Computed properties of SrCd3C4N8 (R-3m)

SrCd3C4N8 was modelled from CdCN2 (R-3m) by replacing 25% of the Cd by Sr in an ordered pattern.

How was it computed?
We optimised the atoms and lattice with plane-wave r2SCAN in VASP, keeping the symmetry. We then ran the hybrid HSE06 (VASP) on the result.

Computing times, on virtual CPUs of a shared Intel Xeon server
Method | k-points | One run
r2SCAN (VASP) | 5×5×5 | 3.5 min on 2 CPUs
TASK (VASP) | 5×5×5 | 6.4 min on 1 CPU
mBJ (VASP) | 5×5×5 | 7.8 min on 1 CPU
DD-r2SCANH (VASP) | 3×3×3 | 6.3 min on 8 CPUs
HSE06 (VASP) | 3×3×3 | 8.5 min on 8 CPUs
One run is the wall time to compute the 16-atom cell from scratch, at fixed geometry with those k-points, plus any analysis of its bands, orbitals and charges, which differs between methods. One run of DD-r2SCANH (VASP) leaves out the run for its permittivity.

The formation energy's elemental references include diamond-cubic C. For the thermal conductivity, force constants were fitted to randomly displaced supercells, with k-meshes of their own, for the phonons' Boltzmann equation with three-phonon, four-phonon and isotope scattering. The crystal is perfect, ordered and at its 0 K volume, and conduction and scattering by electrons are left out. With r2SCAN or PBEsol, half of about 90 measured crystals came within a fifth and nine in ten within a factor of 2, not counting the softest and most anharmonic, for which no value is given. Heat that tunnels between modes is added, by Wigner's formula. Where no program gave Born charges under r2SCAN, PBEsol's were used, which in eleven tests changed a value by up to 4%. Where vibrations are sensitive to thermal motion, as here, PBEsol has typically come out a sixth too low. A random alloy can conduct several times less than an ordered one, and tens of times less if its masses differ widely. A learned potential lacks long-range dipole forces, and is typically 10 to 25% from DFT.

Where are the atoms?
The crystal is trigonal (R-3m). Its primitive cell in POSCAR format:
SrCd3C4N8
1.0
0 4.2145 4.8992
-3.6499 -2.1073 4.8992
3.6499 -2.1073 4.8992
C N Sr Cd
4 8 1 3
Direct
0 0.5 0
0 0 0.5
0.5 0.5 0.5
0.5 0 0
0.9061 0.4384 0.9061
0.9061 0.9061 0.4384
0.4161 0.4161 0.4161
0.4384 0.9061 0.9061
0.5616 0.0939 0.0939
0.5839 0.5839 0.5839
0.0939 0.0939 0.5616
0.0939 0.5616 0.0939
0 0 0
0 0.5 0.5
0.5 0 0.5
0.5 0.5 0

What is known of its stability?
At 0 K, r2SCAN finds no imaginary vibration at the zone centre. Its r2SCAN energy of mixing from CdCN2 and SrCN2 in the R-3m structure is +15 meV/atom.

What does the calculation predict?
Method | Band gap (eV) | Formation energy (eV/atom) | Volume per atom (Å³) | Mean lattice thermal conductivity at 300 K (W/(m K))
r2SCAN | 2.71 | −0.295 | 14.13 | 3.49
HSE06 | 3.48 | n/a | n/a | n/a

In r2SCAN the gap is indirect; the valence edge is mainly N p; the conduction edge is mainly Cd s and C p. The hybrid DD-r2SCANH in the program VASP disagrees on the band gap, giving 4.45 eV.